Relaxed structures: HfZr2Ga2

In HfZr2Ga2, a fraction x of the Hf atoms was replaced by Ti. Every composition used one cell of 10 atoms with 2 of these sites, and the atoms and the lattice relaxed.

HfZr2Ga2 (P4/mbm), relaxed in PBEsol (our DFT code):
{"group": "P4/mbm", "cell": {"a": 7.215, "c": 3.675}, "sites": [["Ga", "4g", 0.1238, 0.3762, 0], ["Hf", "2a", 0, 0, 0], ["Zr", "4h", 0.1763, 0.6763, 0.5]]}

HfZr2Ga2 (P4/mbm), relaxed in OFR2 (VASP):
{"group": "P4/mbm", "cell": {"a": 7.208, "c": 3.695}, "sites": [["Ga", "4g", 0.1238, 0.3762, 0], ["Hf", "2a", 0, 0, 0], ["Zr", "4h", 0.1761, 0.6761, 0.5]]}

HfZr2Ga2 (P4/mbm), relaxed in r2SCAN-L (VASP):
{"group": "P4/mbm", "cell": {"a": 7.259, "c": 3.72}, "sites": [["Ga", "4g", 0.1241, 0.3759, 0], ["Hf", "2a", 0, 0, 0], ["Zr", "4h", 0.1758, 0.6758, 0.5]]}

HfZr2Ga2 (P4/mbm), relaxed in HSE06 (our DFT code):
{"group": "P4/mbm", "cell": {"a": 7.301, "c": 3.701}, "sites": [["Ga", "4g", 0.1243, 0.3757, 0], ["Hf", "2a", 0, 0, 0], ["Zr", "4h", 0.1755, 0.6755, 0.5]]}

HfTiZr4Ga4 (P4/m), spin-polarized, relaxed in PBEsol (our DFT code):
{"group": "P4/m", "cell": {"a": 7.114, "c": 3.709}, "sites": [["Ga", "4j", 0.1236, 0.373, 0], ["Hf", "1c", 0.5, 0.5, 0], ["Ti", "1a", 0, 0, 0], ["Zr", "4k", 0.173, 0.6788, 0.5]]}

HfTiZr4Ga4 (P4/m), spin-polarized, relaxed in HSE06 (our DFT code):
{"group": "P4/m", "cell": {"a": 7.177, "c": 3.766}, "sites": [["Ga", "4j", 0.1248, 0.377, 0], ["Hf", "1c", 0.5, 0.5, 0], ["Ti", "1a", 0, 0, 0], ["Zr", "4k", 0.1723, 0.6818, 0.5]]}

TiZr2Ga2 (P4/mbm), spin-polarized, relaxed in HSE06 (our DFT code):
{"group": "P4/mbm", "cell": {"a": 7.082, "c": 3.781}, "sites": [["Ga", "4g", 0.1246, 0.3754, 0], ["Ti", "2a", 0, 0, 0], ["Zr", "4h", 0.1777, 0.6777, 0.5]]}
